Relaxed structures from a DFT study of interstitial Si in BP (F-43m); neutral

They can include metastable forms, forms that only their symmetry keeps from distorting, and reference structures, such as a clean host or a free molecule. Many lattices were held, and may come from another functional.

A supercell with the defect (32 B, 32 P and 1 Si atoms), relaxed in r2SCAN:
65
Lattice="0 9.0641 0 -9.0641 0 0 0 0 9.0641" pbc="T T T"
B -9.059 4.529 0.001
B -2.27 6.804 0.001
B -6.817 2.366 0.08
B -4.432 9.045 0.08
P -7.934 1.108 1.127
P -1.116 3.4 1.14
P -7.931 5.651 1.143
P -3.398 5.682 1.14
P -5.69 7.928 1.128
P -1.148 7.931 1.143
P -3.343 1.148 1.18
P -5.65 3.455 1.18
B -2.247 0.004 2.298
B -4.524 2.274 2.287
B -0.004 2.265 2.279
B -2.263 4.535 2.257
B -6.794 4.551 2.298
B -4.533 6.794 2.279
B -0.002 6.796 2.261
B -6.803 9.059 2.291
P -5.666 1.133 3.407
P -1.126 1.133 3.402
P -7.923 3.387 3.4
P -3.39 3.408 3.405
P -5.665 5.672 3.402
P -1.135 5.664 3.394
P -7.937 7.925 3.403
P -3.411 7.939 3.4
B -4.547 0.003 4.541
B -6.795 2.252 4.541
B -2.251 2.266 4.524
B -9.059 4.516 4.515
B -4.532 4.547 4.524
B -6.799 6.78 4.518
B -2.282 6.803 4.515
B -0.018 9.063 4.518
P -7.958 1.113 5.642
P -3.382 1.136 5.642
P -5.662 3.416 5.642
P -7.939 5.642 5.644
P -5.685 7.904 5.642
P -1.157 7.924 5.644
P -1.119 3.401 5.661
P -3.398 5.679 5.661
B -6.987 8.875 6.639
B -4.389 2.409 6.679
B -0.085 6.713 6.747
B -2.268 0.006 6.788
B -9.056 2.255 6.796
B -6.792 4.53 6.788
B -2.221 4.577 6.778
B -4.543 6.807 6.796
P -1.134 1.132 7.928
P -7.924 3.404 7.92
P -3.305 3.494 7.901
P -5.666 5.664 7.928
P -1.145 5.654 7.933
P -8.076 7.786 7.868
P -3.395 7.939 7.92
P -5.015 1.784 8.32
Si -6.472 0.327 8.381
B -6.827 6.762 9.048
B -0.036 9.036 9.048
B -2.233 2.284 9.063
B -4.515 4.565 9.063

A supercell with the defect (108 B, 108 P and 1 Si atoms), relaxed in r2SCAN:
217
Lattice="0 13.5962 0 -13.5962 0 0 0 0 13.5962" pbc="T T T"
B -4.528 0.003 0.003
B -6.756 2.295 0.002
B -2.262 2.264 0.003
B -13.586 4.529 0.006
B -4.515 4.546 0.002
B -9.035 4.574 0.002
B -11.328 6.802 0.003
B -6.784 6.815 0.002
B -2.264 6.796 0.001
B -9.066 9.068 0.003
B -4.534 9.066 0.001
B -6.801 11.34 0.006
B -11.337 2.379 0.086
B -8.951 13.59 0.086
P -12.463 1.108 1.122
P -3.396 1.134 1.138
P -5.641 3.415 1.143
P -1.127 3.395 1.138
P -12.455 5.669 1.142
P -7.915 5.69 1.143
P -3.39 5.669 1.139
P -10.196 7.935 1.138
P -5.661 7.94 1.139
P -1.137 7.924 1.137
P -12.478 10.176 1.136
P -7.935 10.203 1.138
P -3.406 10.194 1.137
P -1.154 12.448 1.136
P -10.222 12.464 1.122
P -5.661 12.471 1.142
P -7.861 1.154 1.19
P -10.177 3.469 1.19
B -11.331 -0.001 2.29
B -6.758 0.008 2.307
B -9.05 2.28 2.291
B -4.519 2.271 2.276
B -0.008 2.272 2.28
B -6.789 4.542 2.271
B -2.258 4.533 2.267
B -11.322 4.572 2.307
B -13.595 6.798 2.268
B -9.059 6.811 2.276
B -4.528 6.803 2.266
B -11.332 9.061 2.272
B -6.797 9.072 2.267
B -2.268 9.063 2.266
B -9.058 11.322 2.28
B -4.532 11.332 2.268
B -0.004 11.326 2.265
B -2.269 13.594 2.272
P -10.193 1.137 3.409
P -5.643 1.14 3.423
P -1.133 1.131 3.403
P -12.459 3.401 3.404
P -7.919 3.411 3.415
P -3.389 3.401 3.404
P -10.19 5.687 3.423
P -5.659 5.672 3.404
P -1.128 5.662 3.402
P -12.462 7.928 3.405
P -7.929 7.941 3.404
P -3.398 7.932 3.401
P -10.2 10.197 3.403
P -5.668 10.203 3.402
P -1.136 10.194 3.4
P -12.467 12.459 3.406
P -7.929 12.468 3.404
P -3.402 12.464 3.405
B -9.062 0.002 4.536
B -4.524 0.003 4.546
B -11.328 2.268 4.536
B -6.789 2.272 4.543
B -2.262 2.263 4.536
B -13.591 4.529 4.535
B -9.058 4.541 4.543
B -4.526 4.535 4.533
B -11.327 6.806 4.546
B -6.795 6.805 4.533
B -2.263 6.797 4.531
B -9.067 9.068 4.536
B -4.533 9.067 4.531
B -0.001 9.062 4.531
B -11.332 11.328 4.534
B -6.801 11.336 4.535
B -2.268 11.329 4.531
B -0.003 13.594 4.534
P -12.463 1.131 5.665
P -7.929 1.136 5.669
P -3.396 1.133 5.667
P -10.195 3.401 5.669
P -5.658 3.405 5.67
P -1.128 3.397 5.666
P -12.461 5.661 5.668
P -7.926 5.673 5.67
P -3.395 5.666 5.666
P -10.197 7.934 5.667
P -5.664 7.935 5.666
P -1.133 7.927 5.664
P -12.466 10.192 5.663
P -7.933 10.202 5.666
P -3.403 10.197 5.664
P -10.199 12.463 5.665
P -5.67 12.466 5.668
P -1.138 12.46 5.663
B -6.801 0.004 6.803
B -9.062 2.268 6.802
B -4.524 2.269 6.796
B 0.001 2.261 6.799
B -11.326 4.529 6.803
B -6.791 4.539 6.799
B -2.26 4.53 6.795
B -9.061 6.807 6.796
B -4.53 6.8 6.796
B 0.001 6.79 6.794
B -11.333 9.055 6.79
B -6.8 9.07 6.795
B -2.27 9.06 6.792
B -9.069 11.331 6.799
B -4.54 11.331 6.794
B -0.006 11.324 6.791
B -11.333 13.593 6.798
B -2.275 13.594 6.79
P -10.199 1.131 7.933
P -5.657 1.138 7.924
P -1.15 1.126 7.916
P -12.46 3.39 7.938
P -7.925 3.405 7.928
P -3.391 3.4 7.929
P -10.192 5.673 7.924
P -5.66 5.67 7.932
P -1.13 5.659 7.93
P -12.466 7.919 7.921
P -7.93 7.939 7.929
P -3.4 7.93 7.93
P -10.205 10.181 7.916
P -5.671 10.2 7.93
P -1.141 10.189 7.924
P -12.472 12.454 7.923
P -7.94 12.466 7.938
P -3.411 12.46 7.921
B -0.01 9.041 9.046
B -11.339 11.296 9.036
B -2.289 11.32 9.046
B -0.034 13.587 9.036
B -9.08 0.003 9.076
B -4.534 0.002 9.059
B -11.327 2.25 9.076
B -6.779 2.275 9.052
B -2.263 2.263 9.061
B -13.592 4.527 9.066
B -4.518 4.537 9.057
B -9.055 4.551 9.052
B -11.328 6.796 9.059
B -6.793 6.812 9.057
B -2.265 6.792 9.059
B -9.067 9.067 9.061
B -4.539 9.065 9.059
B -6.804 11.335 9.066
P -12.504 1.104 10.168
P -7.909 1.141 10.178
P -3.4 1.132 10.191
P -10.189 3.422 10.178
P -5.645 3.414 10.192
P -1.128 3.392 10.199
P -12.459 5.663 10.195
P -7.917 5.685 10.192
P -3.392 5.666 10.198
P -10.198 7.93 10.191
P -5.664 7.938 10.198
P -1.14 7.918 10.193
P -12.484 10.162 10.173
P -7.938 10.202 10.199
P -3.412 10.19 10.193
P -10.226 12.422 10.168
P -1.169 12.442 10.173
P -5.667 12.467 10.195
B -8.905 2.425 11.22
B -11.547 13.379 11.155
B -6.791 0.014 11.328
B -13.592 2.249 11.332
B -4.522 2.272 11.327
B -11.316 4.539 11.328
B -2.258 4.53 11.331
B -6.72 4.61 11.314
B -9.058 6.808 11.327
B -4.517 6.813 11.329
B 0.001 6.792 11.328
B -2.297 9.034 11.324
B -11.338 9.054 11.32
B -6.8 9.072 11.331
B -0.119 11.212 11.273
B -9.081 11.335 11.332
B -4.538 11.331 11.328
B -2.276 13.588 11.32
P -7.816 3.514 12.436
P -12.633 12.293 12.393
P -5.651 1.143 12.465
P -1.147 1.122 12.459
P -12.453 3.405 12.455
P -3.391 3.401 12.466
P -10.187 5.679 12.465
P -5.626 5.704 12.467
P -1.127 5.661 12.467
P -12.467 7.925 12.463
P -7.929 7.939 12.466
P -3.405 7.925 12.464
P -1.19 10.141 12.458
P -10.208 10.183 12.459
P -5.669 10.203 12.467
P -7.926 12.474 12.455
P -3.405 12.46 12.463
P -9.564 1.766 12.841
Si -11.022 0.308 12.897
B -0.015 9.049 13.592
B -11.365 11.287 13.576
B -2.281 11.315 13.592
B -0.043 13.561 13.576

A supercell with the defect (32 B, 32 P and 1 Si atoms), relaxed in HSE06 with r2SCAN's correction to the forces for the k-mesh:
65
Lattice="0 9.0329 0 -9.0329 0 0 0 0 9.0329" pbc="T T T"
B -9.024 4.516 0.001
B -2.259 6.783 0.001
B -6.793 2.36 0.082
B -4.415 9.014 0.082
P -7.909 1.106 1.131
P -1.112 3.389 1.138
P -7.903 5.632 1.142
P -3.386 5.662 1.138
P -5.669 7.898 1.131
P -1.143 7.905 1.142
P -3.33 1.144 1.18
P -5.63 3.445 1.18
B -2.236 0.007 2.291
B -4.506 2.269 2.279
B -0.001 2.26 2.272
B -6.768 4.539 2.291
B -2.253 4.522 2.25
B -9.032 6.776 2.253
B -4.515 6.773 2.272
B -6.776 9.031 2.283
P -5.645 1.129 3.399
P -1.122 1.13 3.394
P -7.894 3.376 3.391
P -3.378 3.396 3.397
P -1.13 5.644 3.385
P -5.645 5.653 3.394
P -7.909 7.898 3.395
P -3.399 7.913 3.391
B -4.528 0.006 4.527
B -0.016 0.001 4.502
B -6.769 2.247 4.527
B -2.241 2.261 4.511
B -9.025 4.503 4.499
B -4.514 4.533 4.511
B -6.773 6.759 4.502
B -2.272 6.783 4.499
P -7.932 1.111 5.625
P -3.371 1.132 5.629
P -5.643 3.404 5.629
P -1.115 3.389 5.644
P -7.911 5.622 5.627
P -3.386 5.66 5.644
P -5.664 7.875 5.625
P -1.153 7.897 5.627
B -6.964 8.844 6.614
B -4.37 2.404 6.662
B -0.085 6.69 6.72
B -2.257 0.008 6.766
B -9.022 2.251 6.773
B -6.767 4.518 6.766
B -2.207 4.567 6.752
B -4.524 6.786 6.773
P -8.052 7.755 7.84
P -1.13 1.128 7.903
P -7.897 3.392 7.896
P -3.288 3.487 7.873
P -5.647 5.645 7.903
P -1.14 5.635 7.91
P -3.383 7.911 7.896
P -4.989 1.786 8.31
Si -6.444 0.33 8.35
B -2.225 2.279 9.031
B -4.496 4.55 9.031
B -6.8 6.745 9.016
B -0.03 9.007 9.016

A supercell with the defect (32 B, 32 P and 1 Si atoms), relaxed in PBEsol with r2SCAN's correction to the forces for the k-mesh:
65
Lattice="0 9.0421 0 -9.0421 0 0 0 0 9.0421" pbc="T T T"
B -9.032 4.521 0.001
B -2.261 6.791 0.001
B -6.8 2.354 0.077
B -4.427 9.024 0.077
P -7.924 1.108 1.138
P -1.114 3.393 1.14
P -7.912 5.639 1.142
P -3.388 5.668 1.14
P -5.673 7.9 1.138
P -1.143 7.912 1.142
P -3.332 1.146 1.18
P -5.635 3.45 1.18
B -2.236 0.004 2.292
B -4.51 2.271 2.28
B -0.006 2.267 2.277
B -6.778 4.545 2.292
B -2.255 4.526 2.252
B -4.514 6.776 2.277
B 0.001 6.782 2.254
B -6.784 9.04 2.285
P -5.651 1.13 3.401
P -1.125 1.13 3.398
P -7.903 3.38 3.394
P -3.382 3.4 3.4
P -1.132 5.65 3.388
P -5.651 5.657 3.399
P -7.918 7.905 3.399
P -3.402 7.921 3.394
B -4.531 0.005 4.529
B -0.015 0.001 4.508
B -6.776 2.25 4.529
B -2.245 2.263 4.515
B -9.034 4.508 4.503
B -4.518 4.537 4.515
B -6.78 6.767 4.508
B -2.274 6.789 4.503
P -7.939 1.115 5.63
P -3.375 1.13 5.632
P -5.651 3.407 5.632
P -1.116 3.392 5.648
P -7.918 5.627 5.632
P -3.39 5.665 5.648
P -5.667 7.885 5.63
P -1.155 7.906 5.632
B -6.965 8.859 6.623
B -4.38 2.402 6.664
B -0.085 6.696 6.722
B -2.26 0.007 6.772
B -9.032 2.254 6.779
B -6.775 4.522 6.772
B -2.209 4.572 6.755
B -4.528 6.791 6.779
P -8.061 7.763 7.848
P -1.13 1.129 7.911
P -7.906 3.394 7.903
P -3.291 3.49 7.883
P -1.141 5.64 7.921
P -5.653 5.651 7.911
P -3.388 7.917 7.903
P -4.98 1.802 8.336
Si -6.455 0.327 8.376
B -2.225 2.281 9.039
B -4.501 4.556 9.039
B -6.806 6.755 9.025
B -0.026 9.017 9.025
